Crystal record: AgCuIn4 (Cmme)

The starting structure is that of AgIn2 (I4/mcm), with 1/2 of the Ag replaced by Cu in one ordered arrangement.

How was it computed?
The geometry is from PBEsol (420 eV cutoff) under symmetry constraints. Values from the machine-learned potential PET-OMat-S follow a separate relaxation.

Computing times, on virtual CPUs of a shared Intel Xeon (Granite Rapids) server
Method | k-points | One run
PBEsol | 7×7×3 | 2.3 min on 1 CPU
r2SCAN+SOC | 7×7×3 | 5.7 min on 4 CPUs
PET-OMat-S | n/a | under 1 s on 1 CPU
One run is the wall time to compute the 12-atom cell from scratch, at fixed geometry with those k-points, plus any analysis of its bands, orbitals and charges, which differs between methods.

The density of states is a broadened average over interpolated bands, and can be 20% or more from the value at the Fermi level itself. PBEsol: This metal's shear constants change too much with the k-mesh or smearing to give.

What does the calculation predict?
Property | PBEsol | PET-OMat-S
Formation energy (eV/atom) | −0.029 | −0.004
Volume per atom (Å³) | 20.43 | 21.92
Bulk modulus (GPa) | 72 | n/a
Density of states within 0.4 eV of E_F (states/eV per atom) | 0.35 | n/a
Highest phonon at Γ (cm⁻¹) | 215 | 156

It has no band gap in PBEsol.

What is known of its stability?
At 0 K, PBEsol finds no imaginary vibration at the zone centre, though PET-OMat-S finds a vibration that is very soft or unstable.

Where are the atoms?
data_AgCuIn4
_symmetry_space_group_name_H-M 'Cmme'
_symmetry_Int_Tables_number 67
_cell_length_a 5.392
_cell_length_b 9.441
_cell_length_c 9.63
_cell_angle_alpha 90
_cell_angle_beta 90
_cell_angle_gamma 90
loop_
_atom_site_label
_atom_site_fract_x
_atom_site_fract_y
_atom_site_fract_z
Cu1 0.25 0 0
Ag1 0.25 0 0.5
In1 0 0.5902 0.2388
In2 0 0.25 0.3982
In3 0 0.25 0.0852